Relaxed structures: Hf3ZrO8

Shear strain was applied to Hf3ZrO8 between [010] and [100]. The strain is the decrease of the right angle between them, in hundredths of a radian. Indices refer to the conventional cell of the ordered crystal (Amm2). On the tetragonal axes of the simpler crystal in which Zr and Hf aren't told apart, [010] is of the type <100> and [100] is of the type <100>. Only the atoms relaxed in the strained cells.

Hf3ZrO8 (Amm2), relaxed in PBE (Quantum ESPRESSO):
{"group": "Amm2", "cell": {"a": 3.608, "b": 7.213, "c": 10.502}, "sites": [["Hf", "2a", 0, 0, 0.0006], ["Hf", "4e", 0.5, 0.25, 0.25], ["O", "2b", 0.5, 0, 0.0975], ["O", "2b", 0.5, 0, 0.3472], ["O", "2b", 0.5, 0, 0.5984], ["O", "2b", 0.5, 0, 0.8476], ["O", "4d", 0, 0.2481, 0.1526], ["O", "4d", 0, 0.2493, 0.902], ["Zr", "2a", 0, 0, 0.4994]]}

Hf3ZrO8 (Amm2), +1.8% shear strain between [010] and [100], relaxed in PBE (Quantum ESPRESSO):
{"group": "C2", "cell": {"a": 7.214, "b": 10.502, "c": 3.608, "beta": 91.03}, "sites": [["Hf", "2a", 0, 0.9994, 0], ["Hf", "4c", 0.25, 0.75, 0.5004], ["O", "2b", 0, 0.1524, 0.5], ["O", "2b", 0, 0.4017, 0.5], ["O", "2b", 0, 0.6529, 0.5], ["O", "2b", 0, 0.9025, 0.5], ["O", "4c", 0.2481, 0.8473, 0.0003], ["O", "4c", 0.2493, 0.0979, 0.0003], ["Zr", "2a", 0, 0.5006, 0]]}

Hf3ZrO8 (Amm2), +3.6% shear strain between [010] and [100], relaxed in PBE (Quantum ESPRESSO):
{"group": "C2", "cell": {"a": 7.214, "b": 10.502, "c": 3.608, "beta": 92.06}, "sites": [["Hf", "2a", 0, 0.9994, 0], ["Hf", "4c", 0.25, 0.75, 0.5009], ["O", "2b", 0, 0.1526, 0.5], ["O", "2b", 0, 0.4019, 0.5], ["O", "2b", 0, 0.6531, 0.5], ["O", "2b", 0, 0.9027, 0.5], ["O", "4c", 0.2481, 0.8471, 0.0006], ["O", "4c", 0.2493, 0.0977, 0.0006], ["Zr", "2a", 0, 0.5006, 0]]}

Hf3ZrO8 (Amm2), +5.4% shear strain between [010] and [100], relaxed in PBE (Quantum ESPRESSO):
{"group": "C2", "cell": {"a": 7.216, "b": 10.502, "c": 3.609, "beta": 93.09}, "sites": [["Hf", "2a", 0, 0.9993, 0], ["Hf", "4c", 0.25, 0.75, 0.5013], ["O", "2b", 0, 0.153, 0.5], ["O", "2b", 0, 0.4022, 0.5], ["O", "2b", 0, 0.6534, 0.5], ["O", "2b", 0, 0.903, 0.5], ["O", "4c", 0.248, 0.8468, 0.0008], ["O", "4c", 0.2492, 0.0974, 0.0009], ["Zr", "2a", 0, 0.5006, 0]]}
